Relaxed structures: MnCuTe2

Shear strain was applied to MnCuTe2 between [11-20] and [0001]. The strain is the decrease of the right angle between them, in hundredths of a radian. Only the atoms relaxed in the strained cells.

MnCuTe2 (P-3m1), spin-polarized, relaxed in PBE (VASP):
{"group": "P-3m1", "cell": {"a": 4.15, "c": 5.927}, "sites": [["Cu", "1a", 0, 0, 0], ["Mn", "1b", 0, 0, 0.5], ["Te", "2d", "1/3", "2/3", 0.2456]]}

MnCuTe2 (P-3m1), +1.5% shear strain between [11-20] and [0001], spin-polarized, relaxed in PBE (VASP):
{"group": "P-1", "cell": {"a": 4.15, "b": 4.15, "c": 5.927, "alpha": 90.43, "beta": 90.43, "gamma": 120.0}, "sites": [["Cu", "1a", 0, 0, 0], ["Mn", "1b", 0, 0, 0.5], ["Te", "2i", 0.3321, 0.6656, 0.2457]]}

MnCuTe2 (P-3m1), +3% shear strain between [11-20] and [0001], spin-polarized, relaxed in PBE (VASP):
{"group": "P-1", "cell": {"a": 4.15, "b": 4.15, "c": 5.928, "alpha": 90.86, "beta": 90.86, "gamma": 119.99}, "sites": [["Cu", "1a", 0, 0, 0], ["Mn", "1b", 0, 0, 0.5], ["Te", "2i", 0.3308, 0.6645, 0.2458]]}

MnCuTe2 (P-3m1), +4.5% shear strain between [11-20] and [0001], spin-polarized, relaxed in PBE (VASP):
{"group": "P-1", "cell": {"a": 4.15, "b": 4.15, "c": 5.928, "alpha": 91.29, "beta": 91.29, "gamma": 119.99}, "sites": [["Cu", "1a", 0, 0, 0], ["Mn", "1b", 0, 0, 0.5], ["Te", "2i", 0.3293, 0.6634, 0.246]]}
